Crystal record: Mn3Ru4AgO12 (Im-3)

The starting structure is that of NaRu4Cu3O12 (Im-3), with Cu replaced by Mn, and Na replaced by Ag.

Method
VASP relaxed the atoms and the lattice in PBE+U, with PBE PAW potentials (O, Mn_pv, Ru_pv, Ag), a 520 eV cutoff, Gaussian smearing of 0.05 eV, U = 3.9 eV on Mn d and 4×4×4 k-points along the computed cell's own vectors. r2SCAN was run once at that geometry, with no U, from the same starting spins. The spins are collinear and spin–orbit coupling is left out, so no moment has an orbital part. An atom's moment is the part within a sphere round it, so the atoms' moments needn't add up to the cell's. In a test, such moments on V to Ni lay typically 0.2 to 0.4 μB from measured ordered moments. In a test, a search of spin orders like the one below ended with antiparallel spins for three in four known antiferromagnets, and with parallel ones for seven in eight ferromagnets.

Computing times, on virtual CPUs of a shared server
Method | k-points | Work | Runs | Total CPU time
PBE+U (VASP) | 4×4×4 | 1 cell of 20 atoms, relaxed | 5 | 8 h
r2SCAN (VASP) | 4×4×4 | 1 cell of 20 atoms, fixed geometry | 1 | 22 min
A total includes any relaxation, mostly from another method's geometry, and further runs for band edges, spin states, other properties or references, whose cells and meshes can differ.

In a metal, r2SCAN tends to overstate moments. The PBE+U formation energy is against the pure elements, each relaxed by the same method but with no U on Mn. It includes the fitted corrections of Wang et al. (2021) that the Materials Project uses: −0.687 eV for each O and −1.668 eV for each Mn. In a test on known compounds, such values lay typically 0.05 eV per atom from measured enthalpies, and over 0.18 in one case of ten. It doesn't show whether the crystal is stable against other compounds.

Structure
The crystal is cubic, Im-3 (No. 204), with a = 7.573 Å. These and the sites are of the conventional cell, and the computed one has 20 atoms.

Element | Site | Position | Spin moment in PBE+U (μB) | Spin moment in r2SCAN (μB)
O | 24g | 0, 0.3140, 0.1851 | −0.15 | 0.11
Mn | 6b | 0, 0, 1/2 | 4.18 | 3.86
Ru | 8c | 1/4, 1/4, 1/4 | −1.21 | 1.07
Ag | 2a | 0, 0, 0 | −0.02 | 0.03

Results
Net spin moment of the 20-atom cell: PBE+U gives 6.00 μB, r2SCAN gives 18.00 μB
Formation energy: PBE+U gives −1.503 eV/atom
Volume: PBE+U gives 10.86 Å³ per atom

In PBE+U the state given has antiparallel spins that don't cancel, and no gap or one of under 0.1 eV. Its spins started with sizes of 5 μB on Mn and 2 μB on Ru. The crystal was first relaxed from a start with parallel spins, and two other patterns of signs were then tried at that geometry. The first state is the one given. The nearest other had antiparallel spins that don't cancel, with a net moment of 1.93 μB for this cell, and lay 33 meV per atom of Mn or Ru above it. An order that wasn't tried may lie lower. The relaxation kept the symmetry of the atoms and their starting spins. Any distortions of under 0.02 Å were then averaged out. r2SCAN reached another spin state than PBE+U did.